Relaxed structures from a DFT study of Ce on C's site in C (Fd-3m)

They can include metastable forms and reference structures, such as a clean host or a free molecule. Learned potentials proposed many of the starting structures, and made any amorphous part.

A periodic cell (C127Ce, charge +1, atomic moments summing to 0.8 μB), relaxed in r2SCAN:
128
Lattice="7.1195 -7.1195 0 7.1195 0 7.1195 0 -7.1195 7.1195" pbc="T T T"
C 4.837 -3.945 1.346
C 3.151 -2.259 1.323
C 1.583 -0.684 1.486
C 6.338 -5.443 1.675
C 7.601 -8.499 2.243
C 3.972 -4.881 2.238
C 2.23 -3.127 2.222
C 5.697 -6.625 2.312
C 6.685 -7.549 3.119
C 8.441 -5.794 3.117
C 3.107 -4.002 3.117
C 1.342 -2.251 3.135
C 4.894 -2.215 3.116
C 3.145 -0.45 3.136
C 4.837 -5.773 3.173
C 6.663 -3.947 3.172
C 7.569 -10.238 4
C 5.79 -8.459 3.997
C 9.349 -8.459 4.011
C 3.999 -6.678 4.008
C 7.565 -6.675 4.011
C 2.23 -4.897 3.991
C 5.77 -4.881 4.035
C 4.002 -3.112 4.007
C 6.683 -9.348 4.89
C 4.904 -7.569 4.888
C 8.46 -7.568 4.896
C 3.151 -5.796 4.86
C 6.675 -5.784 4.9
C 10.239 -5.792 4.89
C 1.342 -3.984 4.868
C 4.894 -4.002 4.904
C 8.46 -4.014 4.888
C 6.686 -2.261 4.858
C 3.116 -2.224 4.895
C 4.873 -0.449 4.866
C 7.602 -11.995 5.74
C 2.29 -6.682 5.719
C 5.79 -10.242 5.779
C 9.349 -10.227 5.78
C 4.021 -8.466 5.772
C 7.567 -8.457 5.782
C 11.116 -8.459 5.779
C 5.79 -6.68 5.782
C 9.346 -6.678 5.782
C 4.017 -4.896 5.779
C 7.569 -4.9 5.782
C 5.785 -3.127 5.779
C 1.582 -5.632 6.437
C 6.518 -0.696 6.424
C 6.685 -11.12 6.689
C 4.905 -9.35 6.669
C 8.459 -9.342 6.671
C 3.144 -7.577 6.661
C 6.681 -7.568 6.67
C 10.233 -7.568 6.67
C 4.906 -5.789 6.669
C 8.459 -5.789 6.67
C 12.01 -5.794 6.69
C 3.145 -3.983 6.669
C 6.68 -4.014 6.668
C 10.241 -4.013 6.669
C 4.873 -2.253 6.67
C 8.468 -2.252 6.661
C 9.391 -11.994 7.527
C 12.882 -8.502 7.527
C 5.697 -11.926 7.613
C 3.999 -10.23 7.56
C 7.565 -10.227 7.564
C 11.127 -10.238 7.558
C 2.291 -8.52 7.556
C 5.79 -8.456 7.558
C 9.346 -8.456 7.561
C 4.02 -6.684 7.554
C 7.568 -6.679 7.559
C 11.116 -6.675 7.564
C 5.791 -4.901 7.559
C 9.345 -4.9 7.559
C 7.574 -3.13 7.554
Ce 7.41 -13.666 7.694
C 8.441 -11.121 8.444
C 10.239 -9.348 8.446
C 4.905 -7.57 8.449
C 8.459 -7.568 8.449
C 12.01 -7.548 8.445
C 3.133 -5.8 8.438
C 6.681 -5.79 8.448
C 4.902 -4.011 8.446
C 8.461 -4.014 8.449
C 6.692 -2.24 8.437
C 6.675 -9.338 8.455
C 10.228 -5.783 8.455
C 11.131 -12.021 9.336
C 9.348 -10.241 9.336
C 12.911 -10.241 9.337
C 4.017 -8.46 9.342
C 7.569 -8.456 9.338
C 11.13 -8.459 9.337
C 5.791 -6.679 9.337
C 9.345 -6.679 9.338
C 7.568 -4.901 9.337
C 9.391 -13.831 9.363
C 7.517 -11.929 9.428
C 5.77 -10.203 9.357
C 10.239 -11.134 10.223
C 8.46 -9.35 10.224
C 12.024 -9.348 10.224
C 6.68 -7.57 10.224
C 10.241 -7.569 10.225
C 4.903 -5.792 10.228
C 8.461 -5.789 10.225
C 6.683 -4.011 10.227
C 11.128 -13.8 11.119
C 9.348 -12.021 11.116
C 12.911 -12.021 11.117
C 7.566 -10.23 11.127
C 11.132 -10.243 11.114
C 5.785 -8.459 11.111
C 9.355 -8.466 11.107
C 7.574 -6.684 11.108
C 12.025 -11.134 12.009
C 10.245 -9.355 12.003
C 8.468 -7.577 11.986
C 6.692 -5.801 11.998
C 7.572 -8.521 12.836
C 12.882 -13.83 12.856
C 11.13 -12.02 12.899
C 9.355 -10.251 12.891

A periodic cell (C279Ce), relaxed in r2SCAN:
280
Lattice="0 -7.1195 10.6792 -7.1195 -10.6792 0 10.6792 0 -7.1195" pbc="T T T"
Ce 3.998 -10.234 -6.674
C 9.28 -1.399 -6.717
C 4.883 -7.549 -5.793
C 6.675 -5.778 -5.786
C 8.451 -4.009 -5.785
C 8.44 -0.437 -5.794
C 2.848 -9.078 -5.519
C 5.781 -6.672 -4.896
C 7.563 -4.894 -4.892
C 5.781 -3.115 -4.893
C 9.345 -3.116 -4.895
C 7.563 -1.335 -4.896
C 2.16 -10.192 -4.831
C 3.961 -8.389 -4.832
C 3.122 -11.114 -3.991
C 1.28 -9.338 -3.95
C 4.883 -9.35 -3.993
C 6.668 -7.566 -4.009
C 3.106 -7.507 -3.951
C 4.891 -5.775 -4
C 6.674 -4.002 -4.004
C 4.892 -2.225 -4.002
C 8.457 -2.222 -4.008
C 6.669 -0.444 -4.001
C 2.225 -12.013 -3.114
C 0.416 -10.231 -3.085
C 4.002 -10.231 -3.104
C 5.778 -8.454 -3.116
C 2.209 -8.439 -3.085
C 0.442 -6.668 -3.11
C 7.56 -6.676 -3.118
C 3.997 -6.644 -3.087
C 2.224 -4.886 -3.107
C 5.784 -4.89 -3.114
C 4.003 -3.111 -3.11
C 7.566 -3.113 -3.117
C 5.785 -1.337 -3.113
C 3.115 -12.907 -2.22
C -2.22 -11.123 -2.226
C 1.329 -11.123 -2.217
C 4.896 -11.123 -2.22
C -0.459 -9.342 -2.208
C 3.107 -9.338 -2.214
C 1.327 -7.555 -2.209
C 4.886 -7.558 -2.223
C -0.443 -5.781 -2.223
C 3.113 -5.767 -2.208
C 6.671 -5.784 -2.228
C 1.335 -4.005 -2.224
C 4.894 -4.001 -2.222
C 8.453 -4.004 -2.228
C 3.112 -2.221 -2.219
C 6.677 -2.226 -2.225
C 2.222 -13.795 -1.336
C 0.445 -12.016 -1.332
C 4.004 -12.007 -1.339
C -1.338 -10.232 -1.326
C 2.22 -10.232 -1.33
C 5.782 -10.232 -1.335
C 3.999 -8.451 -1.332
C 7.556 -8.455 -1.343
C -3.088 -8.44 -1.345
C 0.439 -8.45 -1.324
C -1.328 -6.667 -1.334
C 2.222 -6.667 -1.324
C 5.776 -6.675 -1.342
C 0.447 -4.894 -1.333
C 4.004 -4.888 -1.327
C 7.564 -4.895 -1.34
C 2.225 -3.113 -1.329
C 5.789 -3.115 -1.335
C 4.007 -1.334 -1.331
C 3.115 -14.683 -0.451
C 4.894 -12.89 -0.46
C 6.657 -7.565 -0.462
C 8.449 -5.788 -0.454
C 1.334 -12.906 -0.443
C -3.991 -11.115 -0.434
C -0.444 -11.124 -0.442
C 3.111 -11.122 -0.445
C -2.218 -9.339 -0.442
C 1.331 -9.342 -0.44
C 4.888 -9.343 -0.447
C -0.445 -7.559 -0.439
C 3.111 -7.562 -0.441
C -3.953 -7.509 -0.45
C -2.211 -5.769 -0.445
C 1.335 -5.782 -0.439
C 4.893 -5.785 -0.444
C -0.445 -4.01 -0.447
C 3.121 -4.006 -0.437
C 6.677 -4.008 -0.445
C 1.328 -2.236 -0.434
C 4.903 -2.229 -0.442
C 0.448 -13.798 0.446
C 4.007 -13.766 0.416
C -1.329 -12.017 0.447
C 2.221 -12.012 0.444
C 5.783 -12.007 0.437
C -3.103 -10.233 0.449
C 0.444 -10.232 0.448
C 3.999 -10.233 0.442
C -1.332 -8.45 0.449
C 2.222 -8.453 0.447
C 5.774 -8.457 0.437
C -4.833 -8.39 0.405
C 0.446 -6.672 0.45
C 4.003 -6.676 0.446
C 7.536 -6.681 0.414
C -3.088 -6.645 0.443
C -1.329 -4.89 0.445
C 5.791 -4.903 0.445
C 9.345 -4.898 0.442
C 0.448 -3.126 0.447
C 2.228 -4.897 0.451
C 4.035 -3.143 0.452
C 2.29 -1.398 0.489
C 1.338 -14.69 1.337
C -3.948 -12.958 1.343
C -0.441 -12.908 1.336
C 3.113 -12.898 1.329
C -2.214 -11.128 1.341
C 1.333 -11.122 1.334
C 4.888 -11.123 1.33
C -3.993 -9.352 1.328
C 6.657 -9.352 1.325
C -0.444 -9.342 1.338
C 3.111 -9.344 1.334
C -2.22 -7.559 1.336
C 1.335 -7.563 1.338
C 4.89 -7.567 1.332
C 8.4 -7.572 1.278
C -0.444 -5.784 1.339
C 3.117 -5.788 1.338
C 6.672 -5.792 1.328
C 10.242 -5.795 1.32
C 1.34 -4.015 1.342
C 4.911 -4.022 1.336
C -0.436 -2.238 1.327
C -5.518 -11.389 1.601
C 4.044 -15.512 2.161
C -1.327 -13.802 2.225
C 2.225 -13.794 2.224
C -3.085 -12.028 2.239
C 0.446 -12.012 2.224
C 4 -12.011 2.221
C -1.33 -10.233 2.227
C 2.223 -10.233 2.224
C 5.773 -10.24 2.22
C -3.115 -8.454 2.224
C 0.446 -8.453 2.227
C 4.002 -8.457 2.223
C 7.534 -8.47 2.209
C -1.333 -6.674 2.228
C 2.226 -6.677 2.227
C 5.782 -6.68 2.221
C 9.28 -6.718 2.159
C 0.447 -4.9 2.23
C 4.012 -4.905 2.227
C 7.565 -4.9 2.224
C 2.24 -3.144 2.241
C -6.633 -12.077 2.289
C -4.832 -10.274 2.289
C 1.322 -16.475 3.121
C -0.446 -14.685 3.114
C 3.12 -14.671 3.123
C -2.211 -12.911 3.121
C 1.33 -12.898 3.115
C 4.891 -12.897 3.11
C -0.443 -11.122 3.116
C 3.111 -11.122 3.113
C 6.657 -11.137 3.113
C 8.399 -9.399 3.109
C -2.22 -9.344 3.119
C 1.335 -9.343 3.114
C 4.889 -9.347 3.113
C -0.444 -7.564 3.116
C 3.115 -7.567 3.115
C 6.663 -7.572 3.109
C -2.228 -5.786 3.115
C 1.337 -5.789 3.118
C 4.896 -5.791 3.114
C -0.444 -4.012 3.12
C 3.124 -4.021 3.123
C -5.779 -12.959 3.17
C -3.951 -11.128 3.168
C -1.335 -15.576 4.002
C 2.16 -15.512 4.045
C -3.109 -13.799 4.008
C 0.417 -13.768 4.006
C 4.001 -13.782 4.003
C -4.881 -12.026 4.031
C -1.334 -12.01 4.01
C 2.222 -12.009 4.004
C 5.776 -12.017 4.003
C 7.534 -10.263 4.001
C -3.089 -10.235 4.032
C 0.446 -10.233 4.003
C 4.002 -10.235 4.003
C -1.334 -8.453 4.004
C 2.226 -8.456 4.004
C 5.779 -8.459 4.003
C 0.446 -6.677 4.006
C 4.007 -6.679 4.004
C 7.553 -6.676 4.002
C -1.337 -4.898 4.005
C 2.229 -4.905 4.011
C 0.448 -3.144 4.033
C -0.451 -16.462 4.894
C -2.222 -14.685 4.892
C 1.281 -14.629 4.899
C -3.997 -12.909 4.904
C -0.457 -12.892 4.893
C 3.108 -12.892 4.899
C -2.214 -11.123 4.906
C 1.333 -11.122 4.893
C 4.891 -11.123 4.895
C -4.006 -9.343 4.895
C -0.444 -9.345 4.892
C 3.115 -9.346 4.893
C 6.666 -9.349 4.894
C -2.229 -7.565 4.89
C 1.337 -7.567 4.893
C 4.894 -7.568 4.893
C -0.446 -5.788 4.893
C 3.119 -5.791 4.894
C 1.337 -4.021 4.908
C -3.108 -15.575 5.777
C 0.418 -15.56 5.796
C -4.891 -13.795 5.784
C -1.341 -13.79 5.785
C 2.21 -13.764 5.798
C -3.111 -12.014 5.79
C 0.439 -12.012 5.781
C 4.002 -12.008 5.787
C -1.331 -10.239 5.783
C 2.225 -10.233 5.783
C 0.445 -8.457 5.78
C 4.005 -8.458 5.783
C -1.338 -6.677 5.778
C 2.228 -6.679 5.782
C 5.788 -6.675 5.778
C 0.446 -4.903 5.787
C -2.211 -16.464 6.661
C -3.996 -14.68 6.664
C -0.455 -14.675 6.68
C -2.225 -12.904 6.674
C 1.328 -12.889 6.682
C -4.007 -11.121 6.671
C -0.444 -11.135 6.663
C 3.113 -11.119 6.678
C -2.233 -9.35 6.66
C 1.334 -9.348 6.669
C -0.45 -7.57 6.663
C 3.12 -7.565 6.669
C 1.339 -5.787 6.667
C -3.086 -17.351 7.537
C -4.881 -15.563 7.537
C 0.443 -10.261 7.539
C -1.349 -8.469 7.535
C -1.335 -15.569 7.566
C -3.112 -13.791 7.561
C -1.335 -12.019 7.56
C -3.12 -10.237 7.558
C 2.225 -8.454 7.564
C 0.446 -6.678 7.552
C -3.951 -16.459 8.402
C -5.781 -14.631 8.399
C -4.002 -12.893 8.445
C -2.231 -11.134 8.446
C -0.45 -9.397 8.4
C 1.326 -7.558 8.442
C -2.214 -14.675 8.451
C -4.831 -17.313 9.283
C -4.885 -13.767 9.33
C -3.116 -12.013 9.34
C -1.347 -10.261 9.33
C 0.404 -8.518 9.283
C -5.521 -16.199 9.97
C -0.712 -7.83 9.968

A periodic cell (C279Ce, charge +2), relaxed in r2SCAN:
280
Lattice="0 -7.1195 10.6792 -7.1195 -10.6792 0 10.6792 0 -7.1195" pbc="T T T"
C 9.339 -1.373 -6.702
Ce 3.812 -10.041 -6.48
C 4.864 -7.547 -5.78
C 6.67 -5.781 -5.784
C 8.453 -4.006 -5.786
C 8.441 -0.416 -5.782
C 2.736 -8.964 -5.405
C 5.779 -6.672 -4.889
C 7.563 -4.894 -4.892
C 5.788 -3.113 -4.894
C 9.347 -3.116 -4.896
C 7.567 -1.331 -4.891
C 2.106 -10.168 -4.774
C 3.938 -8.334 -4.774
C 3.111 -11.094 -3.987
C 4.863 -9.339 -3.987
C 6.667 -7.566 -4.007
C 4.889 -5.772 -3.995
C 6.678 -4.001 -4.004
C 4.899 -2.226 -4.007
C 8.46 -2.22 -4.008
C 6.669 -0.439 -3.998
C 1.241 -9.308 -3.909
C 3.079 -7.469 -3.909
C 2.221 -12.009 -3.112
C 0.401 -10.225 -3.067
C 3.994 -10.223 -3.094
C 2.189 -8.418 -3.053
C 5.776 -8.447 -3.113
C 0.429 -6.658 -3.099
C 7.562 -6.675 -3.116
C 3.996 -6.628 -3.067
C 2.222 -4.882 -3.104
C 5.789 -4.89 -3.112
C 4.012 -3.117 -3.117
C 7.57 -3.113 -3.116
C 5.791 -1.339 -3.117
C 3.116 -12.901 -2.222
C -2.211 -11.128 -2.232
C 1.327 -11.117 -2.211
C 4.891 -11.12 -2.217
C -0.471 -9.336 -2.196
C 3.099 -9.329 -2.2
C 4.886 -7.554 -2.212
C 1.313 -7.541 -2.187
C -0.454 -5.776 -2.217
C 3.111 -5.759 -2.196
C 6.675 -5.784 -2.225
C 1.336 -4.009 -2.227
C 4.901 -4.004 -2.222
C 8.457 -4.004 -2.226
C 3.126 -2.233 -2.233
C 6.682 -2.227 -2.226
C 2.225 -13.794 -1.335
C 0.446 -12.016 -1.329
C 4.001 -12.009 -1.332
C -1.341 -10.234 -1.323
C 2.216 -10.229 -1.32
C 5.778 -10.228 -1.331
C -3.102 -8.453 -1.343
C 7.558 -8.452 -1.34
C 0.429 -8.445 -1.312
C 3.998 -8.446 -1.322
C -1.339 -6.668 -1.328
C 2.218 -6.659 -1.312
C 5.785 -6.673 -1.331
C 0.444 -4.894 -1.332
C 4.011 -4.888 -1.322
C 7.569 -4.896 -1.336
C 2.24 -3.133 -1.344
C 5.797 -3.12 -1.336
C 4.029 -1.35 -1.347
C -3.964 -11.145 -0.464
C -3.985 -7.539 -0.454
C 1.357 -2.263 -0.463
C 3.118 -14.684 -0.448
C 1.337 -12.906 -0.441
C 4.893 -12.897 -0.449
C -0.444 -11.124 -0.439
C 3.11 -11.121 -0.438
C -2.223 -9.344 -0.441
C 1.327 -9.338 -0.432
C 4.889 -9.34 -0.44
C -0.454 -7.557 -0.431
C 3.11 -7.557 -0.433
C 6.669 -7.565 -0.449
C -2.225 -5.777 -0.443
C 1.332 -5.779 -0.432
C 4.899 -5.786 -0.438
C 8.457 -5.788 -0.449
C -0.445 -4.01 -0.448
C 3.128 -4.012 -0.44
C 6.683 -4.01 -0.444
C 4.914 -2.236 -0.447
C 0.45 -13.798 0.448
C 4.004 -13.784 0.435
C -1.326 -12.019 0.446
C 2.222 -12.013 0.45
C 5.779 -12.008 0.444
C -3.101 -10.244 0.439
C 4 -10.231 0.449
C 5.78 -8.453 0.446
C -4.86 -8.447 0.419
C -3.109 -6.664 0.447
C 7.559 -6.677 0.435
C -1.334 -4.894 0.447
C 5.797 -4.902 0.449
C 9.348 -4.898 0.442
C 0.456 -3.13 0.437
C 4.038 -3.143 0.445
C 2.306 -1.415 0.42
C 0.442 -10.232 0.451
C -1.338 -8.452 0.452
C 2.221 -8.45 0.453
C 0.441 -6.67 0.454
C 4.006 -6.673 0.452
C 2.23 -4.897 0.451
C 1.341 -14.689 1.339
C -3.948 -12.958 1.33
C -0.44 -12.907 1.337
C 3.114 -12.902 1.338
C -2.215 -11.13 1.336
C 1.332 -11.121 1.338
C 4.889 -11.121 1.336
C -3.991 -9.357 1.324
C -0.447 -9.342 1.34
C 3.111 -9.341 1.339
C 6.666 -9.346 1.332
C -2.227 -7.562 1.337
C 1.332 -7.561 1.341
C 4.893 -7.564 1.338
C 8.432 -7.577 1.308
C -0.447 -5.783 1.34
C 3.117 -5.786 1.34
C 6.679 -5.79 1.337
C 10.249 -5.799 1.315
C 1.341 -4.013 1.338
C 4.912 -4.02 1.337
C -0.431 -2.241 1.323
C -5.555 -11.354 1.426
C 4.032 -15.568 2.186
C -1.331 -13.798 2.225
C 2.22 -13.793 2.229
C -6.647 -12.051 2.233
C -3.097 -12.027 2.226
C 0.443 -12.01 2.225
C 4 -12.01 2.227
C -4.86 -10.26 2.233
C -1.335 -10.233 2.226
C 2.222 -10.231 2.226
C 5.779 -10.234 2.225
C -3.117 -8.454 2.225
C 0.443 -8.452 2.228
C 4.004 -8.453 2.226
C 7.554 -8.459 2.22
C -1.337 -6.674 2.228
C 2.225 -6.675 2.228
C 5.785 -6.675 2.227
C 9.34 -6.703 2.185
C 0.446 -4.897 2.228
C 4.01 -4.901 2.227
C 7.567 -4.893 2.229
C 2.24 -3.133 2.227
C 1.322 -16.462 3.142
C -0.452 -14.678 3.12
C 3.111 -14.668 3.143
C -5.773 -12.928 3.14
C -2.22 -12.906 3.119
C 1.325 -12.893 3.121
C 4.89 -12.896 3.116
C -3.983 -11.133 3.139
C -0.448 -11.12 3.116
C 3.111 -11.119 3.115
C 6.666 -11.126 3.114
C 8.43 -9.369 3.103
C -2.226 -9.344 3.115
C 1.333 -9.342 3.115
C 4.893 -9.343 3.114
C -0.447 -7.563 3.116
C 3.115 -7.564 3.115
C 6.669 -7.565 3.114
C -2.227 -5.785 3.115
C 1.335 -5.786 3.117
C 4.895 -5.786 3.116
C -0.443 -4.007 3.116
C 3.12 -4.013 3.119
C -1.342 -15.568 4.006
C -3.116 -13.793 4.006
C 3.994 -13.775 4.014
C 0.398 -13.749 4.012
C -4.893 -12.016 4.016
C -1.347 -12.001 4.007
C 2.218 -12.004 4.006
C 5.78 -12.012 4.007
C -3.112 -10.23 4.013
C 0.442 -10.23 4.003
C 4.004 -10.233 4.003
C 7.555 -10.243 4.004
C -1.337 -8.453 4.003
C 2.226 -8.455 4.002
C 5.784 -8.454 4.004
C 0.446 -6.676 4.003
C 4.006 -6.676 4.003
C 7.549 -6.666 4.011
C -1.335 -4.896 4.004
C 2.227 -4.899 4.006
C 0.445 -3.124 4.014
C 2.106 -15.455 4.069
C -0.461 -16.451 4.903
C -2.231 -14.678 4.896
C 1.242 -14.589 4.929
C -4.006 -12.903 4.9
C -0.474 -12.878 4.898
C 3.101 -12.882 4.907
C -2.231 -11.118 4.898
C 1.329 -11.118 4.893
C 4.894 -11.119 4.896
C -4.013 -9.342 4.895
C -0.448 -9.343 4.89
C 3.117 -9.345 4.89
C 6.675 -9.341 4.893
C -2.228 -7.564 4.891
C 1.337 -7.566 4.889
C 4.896 -7.564 4.891
C -0.444 -5.786 4.892
C 3.117 -5.786 4.892
C 1.337 -4.01 4.898
C -3.114 -15.572 5.78
C 0.387 -15.539 5.818
C -4.896 -13.792 5.784
C -1.356 -13.779 5.79
C 2.191 -13.735 5.818
C -3.122 -12.008 5.788
C 0.429 -12.001 5.784
C 4.003 -12.003 5.79
C -1.34 -10.232 5.78
C 2.227 -10.235 5.777
C 0.447 -8.458 5.775
C 4.011 -8.458 5.776
C -1.334 -6.677 5.779
C 2.23 -6.679 5.776
C 5.784 -6.671 5.782
C 0.447 -4.898 5.782
C -2.217 -16.461 6.664
C -4.003 -14.68 6.668
C -0.478 -14.661 6.695
C -2.238 -12.896 6.678
C 1.314 -12.872 6.694
C -4.012 -11.119 6.675
C -0.454 -11.128 6.663
C 3.115 -11.118 6.677
C 1.339 -9.353 6.658
C -2.233 -9.347 6.664
C -0.444 -7.571 6.661
C 3.127 -7.57 6.658
C 1.342 -5.788 6.663
C -3.086 -17.359 7.535
C -4.882 -15.575 7.545
C 0.447 -10.259 7.536
C -1.336 -8.468 7.543
C 2.24 -8.469 7.54
C 0.456 -6.687 7.545
C -1.349 -15.565 7.576
C -3.122 -13.789 7.566
C -1.343 -12.013 7.563
C -3.12 -10.233 7.562
C -3.952 -16.472 8.401
C -5.775 -14.66 8.428
C -2.233 -11.128 8.45
C -0.439 -9.396 8.399
C 1.356 -7.586 8.412
C -2.229 -14.675 8.458
C -4.009 -12.896 8.453
C -4.815 -17.383 9.264
C -4.895 -13.782 9.341
C -3.12 -12.012 9.344
C -1.336 -10.251 9.331
C 0.473 -8.534 9.264
C -5.556 -16.375 10.004
C -0.533 -7.794 10.004
